Relaxed structures: TeS2

A uniaxial stress strained TeS2 along [11-20]. Positive strain is tensile. The atoms and the rest of the lattice relaxed, so that the only stress is the imposed one.

TeS2 (R-3m), relaxed in HSE06+D3 (VASP):
{"group": "R-3m", "cell": {"a": 3.77, "c": 18.465}, "sites": [["S", "6c", 0, 0, 0.2512], ["Te", "3a", 0, 0, 0]]}

TeS2 (R-3m), relaxed in LDA (Quantum ESPRESSO):
{"group": "R-3m", "cell": {"a": 3.764, "c": 17.222}, "sites": [["S", "6c", 0, 0, 0.2437], ["Te", "3a", 0, 0, 0]]}

TeS2 (R-3m), +1.2% uniaxial strain along [11-20], relaxed in HSE06+D3 (VASP):
{"group": "C2/m", "cell": {"a": 6.513, "b": 3.815, "c": 6.495, "beta": 109.21}, "sites": [["S", "4i", 0.2458, 0.5, 0.246], ["Te", "2a", 0, 0, 0]]}

TeS2 (R-3m), +1.2% uniaxial strain along [11-20], relaxed in rev-vdW-DF2 (VASP):
{"group": "C2/m", "cell": {"a": 6.579, "b": 3.855, "c": 6.295, "beta": 110.16}, "sites": [["S", "4i", 0.2482, 0, 0.7368], ["Te", "2a", 0, 0, 0]]}

TeS2 (R-3m), +1.2% uniaxial strain along [11-20], relaxed in r2SCAN+D3(BJ) (VASP):
{"group": "C2/m", "cell": {"a": 6.544, "b": 3.834, "c": 6.335, "beta": 109.94}, "sites": [["S", "4i", 0.2499, 0, 0.7425], ["Te", "2a", 0, 0, 0]]}

TeS2 (R-3m), +2.4% uniaxial strain along [11-20], relaxed in HSE06+D3 (VASP):
{"group": "C2/m", "cell": {"a": 6.494, "b": 3.86, "c": 6.453, "beta": 108.73}, "sites": [["S", "4i", 0.2418, 0.5, 0.2456], ["Te", "2a", 0, 0, 0]]}

TeS2 (R-3m), +2.4% uniaxial strain along [11-20], relaxed in rev-vdW-DF2 (VASP):
{"group": "C2/m", "cell": {"a": 6.559, "b": 3.901, "c": 6.256, "beta": 109.9}, "sites": [["S", "4i", 0.2487, 0.5, 0.2631], ["Te", "2a", 0, 0, 0]]}

TeS2 (R-3m), +2.4% uniaxial strain along [11-20], relaxed in r2SCAN+D3(BJ) (VASP):
{"group": "C2/m", "cell": {"a": 6.524, "b": 3.879, "c": 6.298, "beta": 109.73}, "sites": [["S", "4i", 0.2472, 0.5, 0.2574], ["Te", "2a", 0, 0, 0]]}

TeS2 (R-3m), +3.6% uniaxial strain along [11-20], relaxed in HSE06+D3 (VASP):
{"group": "C2/m", "cell": {"a": 6.474, "b": 3.905, "c": 6.41, "beta": 108.28}, "sites": [["S", "4i", 0.2379, 0.5, 0.2453], ["Te", "2a", 0, 0, 0]]}

TeS2 (R-3m), +3.6% uniaxial strain along [11-20], relaxed in rev-vdW-DF2 (VASP):
{"group": "C2/m", "cell": {"a": 6.538, "b": 3.947, "c": 6.211, "beta": 109.57}, "sites": [["S", "4i", 0.2453, 0.5, 0.2632], ["Te", "2a", 0, 0, 0]]}

TeS2 (R-3m), +3.6% uniaxial strain along [11-20], relaxed in r2SCAN+D3(BJ) (VASP):
{"group": "C2/m", "cell": {"a": 6.504, "b": 3.925, "c": 6.258, "beta": 109.43}, "sites": [["S", "4i", 0.244, 0.5, 0.2573], ["Te", "2a", 0, 0, 0]]}

TeS2 (R-3m), +3.6% uniaxial strain along [11-20], relaxed in LDA (Quantum ESPRESSO):
{"group": "C2/m", "cell": {"a": 6.461, "b": 3.9, "c": 6.003, "beta": 109.84}, "sites": [["S", "4i", 0.2462, 0.5, 0.2688], ["Te", "2a", 0, 0, 0]]}

TeS2 (R-3m), +3.6% uniaxial strain along [11-20], other dimensions held, relaxed in HSE06+D3 (VASP):
{"group": "C2/m", "cell": {"a": 6.529, "b": 3.905, "c": 6.53, "beta": 109.47}, "sites": [["S", "4i", 0.2433, 0.5, 0.2417], ["Te", "2a", 0, 0, 0]]}

TeS2 (R-3m), +3.6% uniaxial strain along [11-20], other dimensions held, relaxed in rev-vdW-DF2 (VASP):
{"group": "C2/m", "cell": {"a": 6.598, "b": 3.947, "c": 6.33, "beta": 110.33}, "sites": [["S", "4i", 0.2489, 0.5, 0.2588], ["Te", "2a", 0, 0, 0]]}

TeS2 (R-3m), +3.6% uniaxial strain along [11-20], other dimensions held, relaxed in r2SCAN+D3(BJ) (VASP):
{"group": "C2/m", "cell": {"a": 6.562, "b": 3.925, "c": 6.368, "beta": 110.09}, "sites": [["S", "4i", 0.2471, 0.5, 0.2532], ["Te", "2a", 0, 0, 0]]}
